Orthorhombic Co5NiIn6 from first principles

This crystal was built from Co5NiAl6 (Cmmm) by replacing Al by In.

Structure relaxed by r2SCAN in the program VASP. Relaxed separately: PBEsol (VASP) and the machine-learned potential PET-OMat-S.

Computing times, on virtual CPUs of a shared Intel Xeon server
Method | k-points | One run
r2SCAN (VASP) | 9×9×6 | not given
PBEsol (VASP) | 9×9×6 | not given
PET-OMat-S | n/a | under 1 s on 1 CPU
PBEsol+DMFT (w2dynamics) | 8×6×8 | 19 min on 16 CPUs
One run is the wall time to compute the 12-atom cell from scratch, at fixed geometry with those k-points, plus any analysis of its bands, orbitals and charges, which differs between methods. DMFT's k-points and times are for primitive cells, which can have fewer atoms, and one run covers its bands and all the iterations of its loop.

r2SCAN tends to overstate a metal's moments. The density of states is a broadened average over interpolated bands, and can be 20% or more from the value at the Fermi level itself. The spins were started parallel, and another order may lie lower.

{"space_group": "Cmmm (No. 65)", "abc_angstrom": [4.407, 13.231, 6.251], "angles": [90, 90, 90], "sites": [["In", "4l", 0, 0.5, 0.2488], ["In", "8n", 0, 0.1679, 0.2489], ["Co", "2a", 0, 0, 0], ["Co", "4i", 0, 0.3348, 0], ["Co", "4j", 0, 0.3348, 0.5], ["Ni", "2d", 0, 0, 0.5]]}

Formation energy (eV/atom): r2SCAN gives 0.102, PBEsol gives 0.050, PET-OMat-S gives 0.099
Spin moment per atom (μB): r2SCAN gives 0.40, PBEsol gives 0.19
Volume per atom (Å³): r2SCAN gives 15.19, PBEsol gives 14.63, PET-OMat-S gives 15.34
Bulk modulus (GPa): PET-OMat-S gives 118
Density of states within 0.4 eV of E_F (states/eV per atom): r2SCAN gives 0.60, PBEsol gives 0.77

It has no band gap in r2SCAN, and the states at the Fermi level are mainly Co d. Dynamical mean-field theory (PBEsol+DMFT in w2dynamics; U = 7.3 eV and J = 0.88 eV on Co d; U = 8.5 eV and J = 0.93 eV on Ni d) describes the paramagnet at 600 K. Such results depend on U and J. The paramagnet is a Fermi liquid. It has a mass enhancement of 1.9 and no large unscreened d moment.

At 0 K, PET-OMat-S finds no imaginary vibration at the zone centre. In r2SCAN it is unstable against its elements.